Relaxed structures: MoB2

In MoB2, one B atom in 16 (site 1 of 2) was replaced by C or O. All runs used one cell of 24 atoms, in which the atoms and the lattice relaxed.

C substituting for B (site 1 of 2) in MoB2 (R-3m), 1 in 16, relaxed in PBEsol (VASP):
{"group": "R3m", "cell": {"a": 5.974, "c": 20.846}, "sites": [["B", "3a", 0, 0, 0.1673], ["B", "3a", 0, 0, 0.6817], ["B", "3a", 0, 0, 0.8324], ["B", "9b", 0.0001, 0.5, 0.3182], ["B", "9b", 0.1668, 0.3335, 0.165], ["B", "9b", 0.1669, 0.3339, 0.5017], ["B", "9b", 0.1709, 0.3418, 0.0145], ["C", "3a", 0, 0, 0.32], ["Mo", "3a", 0, 0, 0.4244], ["Mo", "3a", 0, 0, 0.5755], ["Mo", "9b", 0.0018, 0.5009, 0.4241], ["Mo", "9b", 0.168, 0.336, 0.9094]]}

O substituting for B (site 1 of 2) in MoB2 (R-3m), 1 in 16, relaxed in PBEsol (VASP):
{"group": "R3m", "cell": {"a": 6.031, "c": 20.839}, "sites": [["B", "3a", 0, 0, 0.3304], ["B", "3a", 0, 0, 0.6679], ["B", "3a", 0, 0, 0.8171], ["B", "9b", 0.0011, 0.5005, 0.6673], ["B", "9b", 0.1669, 0.3337, 0.6652], ["B", "9b", 0.1683, 0.3366, 0.5145], ["B", "9b", 0.1851, 0.3702, 0.1483], ["Mo", "3a", 0, 0, 0.0759], ["Mo", "3a", 0, 0, 0.9239], ["Mo", "9b", 0.0019, 0.5009, 0.0743], ["Mo", "9b", 0.1737, 0.3473, 0.2572], ["O", "3a", 0, 0, 0.2045]]}
